Crystal record: Ag2GeTeO6 (R3)

This crystal was derived from Li2SiTeO6 (R3) by replacing Li by Ag, then replacing Si by Ge.

Method
Structure relaxed by HSE06 in a DFT program. Also run on that structure: the hybrid RS-DDH+SOC. Relaxed separately: r2SCAN.

Computing times, on virtual CPUs of a shared Intel Xeon server
Method | k-points | One run
HSE06 | 3×3×3 | 2.4 min on 1 CPU
r2SCAN | 6×6×6 | 4 min on 1 CPU
r2SCAN+D3(BJ)-ATM | 6×6×6 | 2.3 min on 1 CPU
RS-DDH+SOC | 4×4×4 | 9.1 min on 4 CPUs
One run is the wall time to compute the 10-atom cell from scratch, at fixed geometry with those k-points, plus any analysis of its bands, orbitals and charges, which differs between methods. One run of RS-DDH+SOC leaves out the run for its permittivity. Semilocal runs correct the energies, forces and stresses of HSE06 for a coarse k-mesh, and a single run's time leaves them out.

A machine-learned potential finds that this structure, once disturbed, distorts and gains at least 11 meV per atom. RS-DDH is a range-separated dielectric-dependent hybrid on PBE, with a quarter of exact exchange within the Thomas-Fermi range and a share 1/ε∞ beyond it. By the cell's electronic permittivity in r2SCAN, 1/ε∞ is 23.5%. The HSE06 k-mesh is coarse, which can put its gap about 0.05 eV off.

Structure
The crystal is trigonal (R3). Its primitive cell in extended XYZ format, in Å:
10
Lattice="2.5585 1.4771 5.7341 -2.5585 1.4771 5.7341 0 -2.9542 5.7341" pbc="T T T"
Ag 0 0 0.132
Ag 0 0 12.495
O -0.585 -1.482 8.125
O -0.99 1.248 8.125
O 1.576 0.234 8.125
O -1.54 0.217 10.269
O 0.958 1.226 10.269
O 0.583 -1.442 10.269
Ge 0 0 9.147
Te 0 0 3.5

Ag has 6 O at 2.38 to 2.76 Å; Ge has 6 O at 1.89 to 1.92 Å; Te has 6 O at 1.92 to 1.93 Å.

Properties
Property | HSE06 | r2SCAN | RS-DDH+SOC
Band gap (eV) | 2.09 | 0.84 | 2.65
Formation energy (eV/atom) | −0.923 | −1.029 | n/a
Volume per atom (Å³) | 13.00 | 12.87 | n/a
Harmonic-mean electron mass (m_e) | n/a | 0.274 | n/a
Harmonic-mean hole mass (m_e) | n/a | 1.67 | n/a
Highest TO phonon at Γ (cm⁻¹) | 715 | 682 | n/a

In HSE06 the gap is nearly direct. PBEsol in a DFT program disagrees on the band gap, giving 0.10 eV.

Stability
At 0 K, HSE06 finds no imaginary vibration at the zone centre, though PBEsol in a DFT program finds it unstable against strain.